Relaxed structures: HfRh3

Hydrostatic pressure was applied to HfRh3. The atoms and the lattice relaxed at each pressure.

HfRh3 (Pm-3m), relaxed in RPBE (GPAW):
{"group": "Pm-3m", "cell": {"a": 3.978}, "sites": [["Hf", "1a", 0, 0, 0], ["Rh", "3c", 0, 0.5, 0.5]]}

HfRh3 (Pm-3m), at 4 GPa, relaxed in r2SCAN (VASP):
{"group": "Pm-3m", "cell": {"a": 3.892}, "sites": [["Hf", "1a", 0, 0, 0], ["Rh", "3c", 0, 0.5, 0.5]]}

HfRh3 (Pm-3m), at 4 GPa, relaxed in RPBE (GPAW):
{"group": "Pm-3m", "cell": {"a": 3.953}, "sites": [["Hf", "1a", 0, 0, 0], ["Rh", "3c", 0, 0.5, 0.5]]}

HfRh3 (Pm-3m), at 4 GPa, relaxed in SCAN (VASP):
{"group": "Pm-3m", "cell": {"a": 3.865}, "sites": [["Hf", "1a", 0, 0, 0], ["Rh", "3c", 0, 0.5, 0.5]]}

HfRh3 (Pm-3m), at 4 GPa, relaxed in PBE (CP2K):
{"group": "Pm-3m", "cell": {"a": 3.923}, "sites": [["Hf", "1a", 0, 0, 0], ["Rh", "3c", 0, 0.5, 0.5]]}

HfRh3 (Pm-3m), at 8 GPa, relaxed in r2SCAN (VASP):
{"group": "Pm-3m", "cell": {"a": 3.873}, "sites": [["Hf", "1a", 0, 0, 0], ["Rh", "3c", 0, 0.5, 0.5]]}

HfRh3 (Pm-3m), at 8 GPa, relaxed in RPBE (GPAW):
{"group": "Pm-3m", "cell": {"a": 3.931}, "sites": [["Hf", "1a", 0, 0, 0], ["Rh", "3c", 0, 0.5, 0.5]]}

HfRh3 (Pm-3m), at 8 GPa, relaxed in SCAN (VASP):
{"group": "Pm-3m", "cell": {"a": 3.847}, "sites": [["Hf", "1a", 0, 0, 0], ["Rh", "3c", 0, 0.5, 0.5]]}

HfRh3 (Pm-3m), at 8 GPa, relaxed in PBE (CP2K):
{"group": "Pm-3m", "cell": {"a": 3.901}, "sites": [["Hf", "1a", 0, 0, 0], ["Rh", "3c", 0, 0.5, 0.5]]}

HfRh3 (Pm-3m), at 12 GPa, relaxed in r2SCAN (VASP):
{"group": "Pm-3m", "cell": {"a": 3.855}, "sites": [["Hf", "1a", 0, 0, 0], ["Rh", "3c", 0, 0.5, 0.5]]}

HfRh3 (Pm-3m), at 12 GPa, relaxed in RPBE (GPAW):
{"group": "Pm-3m", "cell": {"a": 3.91}, "sites": [["Hf", "1a", 0, 0, 0], ["Rh", "3c", 0, 0.5, 0.5]]}

HfRh3 (Pm-3m), at 12 GPa, relaxed in SCAN (VASP):
{"group": "Pm-3m", "cell": {"a": 3.83}, "sites": [["Hf", "1a", 0, 0, 0], ["Rh", "3c", 0, 0.5, 0.5]]}

HfRh3 (Pm-3m), at 12 GPa, relaxed in PBE (CP2K):
{"group": "Pm-3m", "cell": {"a": 3.882}, "sites": [["Hf", "1a", 0, 0, 0], ["Rh", "3c", 0, 0.5, 0.5]]}
